Crystal record: TiTa2Ru3 (P4/mmm)

The starting structure is that of TaRu (Pm-3m), with 1/3 of the Ta replaced by Ti in one ordered arrangement.

We optimised the atoms and lattice with plane-wave PBEsol in VASP, keeping the symmetry. For comparison we relaxed it with the machine-learned potential PET-OMat-S.

Computing times, on virtual CPUs of a shared server
Method | k-points | One run
PBEsol (VASP) | 13×13×4 | 2.1 min on 1 CPU
PET-OMat-S | n/a | under 1 s on 1 CPU
One run is the wall time to compute the 6-atom cell from scratch, at fixed geometry with those k-points, plus any analysis of its bands, orbitals and charges, which differs between methods.

The density of states is a broadened average over interpolated bands, and can be 20% or more from the value at the Fermi level itself. PBEsol: This metal's phonons change too much with the k-mesh or smearing to give.

Formation energy (eV/atom): PBEsol gives −0.444, PET-OMat-S gives −0.454
Volume per atom (Å³): PBEsol gives 15.01, PET-OMat-S gives 15.50
Bulk modulus (GPa): PBEsol gives 260, PET-OMat-S gives 233
Density of states at E_F (states/eV per atom): PBEsol gives 0.89
Shear modulus (GPa): PBEsol gives 91, PET-OMat-S gives 72

It has no band gap in PBEsol, and the states at the Fermi level are mainly Ru d and Ta d.

At 0 K, PBEsol finds no imaginary vibration at the zone centre, though PET-OMat-S finds it unstable, with imaginary vibration in a supercell of 24 atoms (down to 63i cm⁻¹).

data_TiTa2Ru3
_symmetry_space_group_name_H-M 'P4/mmm'
_symmetry_Int_Tables_number 123
_cell_length_a 3.052
_cell_length_b 3.052
_cell_length_c 9.674
_cell_angle_alpha 90
_cell_angle_beta 90
_cell_angle_gamma 90
loop_
_atom_site_label
_atom_site_fract_x
_atom_site_fract_y
_atom_site_fract_z
Ti1 0.5 0.5 0
Ru1 0 0 0.157
Ru2 0 0 0.5
Ta1 0.5 0.5 0.3273